Monoclinic CaScCuTe3 from first principles

CaScCuTe3 was derived from SrScCuTe3 (P21/m) by replacing Sr by Ca.

Method
Structure relaxed by r2SCAN in our DFT code. Also run on that structure: the hybrid HSE06 (VASP).

Computing times, on virtual CPUs of a shared AMD EPYC server
Method | k-points | One run
r2SCAN (our DFT code) | 3×6×3 | 80 s on 1 CPU
r2SCAN+rVV10 (our DFT code) | 3×6×3 | 41 s on 1 CPU
HISS+SOC (our DFT code) | 2×3×2 | 4.4 min on 4 CPUs
HSE06 (VASP) | 2×4×2 | not given
One run is the wall time to compute the 12-atom cell from scratch, at fixed geometry with those k-points, plus any analysis of its bands, orbitals and charges, which differs between methods. Semilocal runs correct the energies, forces and stresses of HSE06 (VASP) for a coarse k-mesh, and a single run's time leaves them out.

Spin-orbit coupling is left out of the properties listed below, though the crystal holds Te. For the thermal conductivity, force constants were fitted to randomly displaced supercells, with k-meshes of their own, for the phonons' Boltzmann equation with three-phonon, four-phonon and isotope scattering. The crystal is perfect, ordered and at its 0 K volume, and conduction and scattering by electrons are left out. With r2SCAN or PBEsol, half of about 90 measured crystals came within a fifth and nine in ten within a factor of 2, not counting the softest and most anharmonic, for which no value is given. Heat that tunnels between modes is added, by Wigner's formula. A learned potential lacks long-range dipole forces, and is typically 10 to 25% from DFT. The HSE06 k-mesh is coarse, which can put its gap about 0.05 eV off.

Structure
data_CaScCuTe3
_symmetry_space_group_name_H-M 'P21/m'
_symmetry_Int_Tables_number 11
_cell_length_a 8.361
_cell_length_b 4.154
_cell_length_c 9.756
_cell_angle_alpha 90
_cell_angle_beta 103.52
_cell_angle_gamma 90
loop_
_atom_site_label
_atom_site_fract_x
_atom_site_fract_y
_atom_site_fract_z
Sc1 0.3236 0.25 0.8324
Cu1 0.0725 0.75 0.5787
Ca1 0.1985 0.75 0.2713
Te1 0.9127 0.25 0.147
Te2 0.4236 0.25 0.1489
Te3 0.2519 0.25 0.5278

Properties
Property | r2SCAN | HSE06
Band gap (eV) | 0.41 | 0.94
Formation energy (eV/atom) | −1.255 | n/a
Volume per atom (Å³) | 27.46 | n/a
Mean lattice thermal conductivity at 300 K (W/(m K)) | 1.85 | n/a

In r2SCAN the valence edge is mainly Te p and Cu d; the conduction edge is mainly Sc d. Local-orbital PBEsol in the program CP2K disagrees on the band gap, giving 0.05 eV. PBEsol in our DFT code disagrees on the band gap, giving 0.08 eV.

Stability
At 0 K, r2SCAN finds no imaginary vibration at the zone centre.